KLiNb2O6 (R3)

The starting structure is that of LiNbO3 (R3c), with half of the Li replaced by K in one ordered arrangement.

How was it computed?
Quantum ESPRESSO relaxed the cell in PBE, with GBRV 1.5 ultrasoft PBE pseudopotentials, cutoffs of 45 Ry for the orbitals and 360 Ry for the density, and Gaussian smearing of 0.02 eV. That geometry also served for the hybrid PBE0@PBE (GPAW) and r2SCAN (VASP). A copy was also relaxed with the machine-learned potential MACE-MPA-0.

Computing times, on virtual CPUs of a shared server
Method | k-points | One run
PBE (Quantum ESPRESSO) | 5×5×5 | 3.9 min on 1 CPU
r2SCAN (VASP) | 5×5×5 | not given
PBE0@PBE (GPAW) | 3×3×3 | not given
MACE-MPA-0 | n/a | under 1 s on 1 CPU
One run is the wall time to compute the 10-atom cell from scratch, at fixed geometry with those k-points, plus any analysis of its bands, orbitals and charges, which differs between methods.

A machine-learned potential finds that this structure, once disturbed, distorts and gains at least 7 meV per atom. In PBE, the conduction edge lies off the points of symmetry and was only roughly located, which at times puts the electron mass 10% or more off. A review of the runs doubts the harmonic-mean electron mass from PBE (Quantum ESPRESSO), as the result may have an error that comes from the set-up or the analysis.

What does the calculation predict?
Property | Method and value
Band gap (eV) | PBE gives 2.68, PBE0@PBE gives 5.18, r2SCAN gives 3.04
Formation energy (eV/atom) | PBE gives −2.516, MACE-MPA-0 gives −2.575
Volume per atom (Å³) | PBE gives 13.06, MACE-MPA-0 gives 13.28
Harmonic-mean electron mass (m_e) | PBE gives 1.136
Harmonic-mean hole mass (m_e) | PBE gives 1.70

In PBE the gap is nearly direct; the valence edge is mainly O p; the conduction edge is mainly Nb d. In VASP, PBE gives a harmonic-mean electron mass of 0.992 m_e.

What is known of its stability?
At 0 K, MACE-MPA-0 finds it unstable against strain.

Where are the atoms?
data_KLiNb2O6
_symmetry_space_group_name_H-M 'R3'
_symmetry_Int_Tables_number 146
_cell_length_a 5.642
_cell_length_b 5.642
_cell_length_c 14.213
_cell_angle_alpha 90
_cell_angle_beta 90
_cell_angle_gamma 120
loop_
_atom_site_label
_atom_site_fract_x
_atom_site_fract_y
_atom_site_fract_z
Li1 0 0 0.306
O1 0.1635 0.3418 0.0621
O2 0.5161 0.0001 0.2343
K1 0 0 0.7462
Nb1 0 0 0.9988
Nb2 0 0 0.5034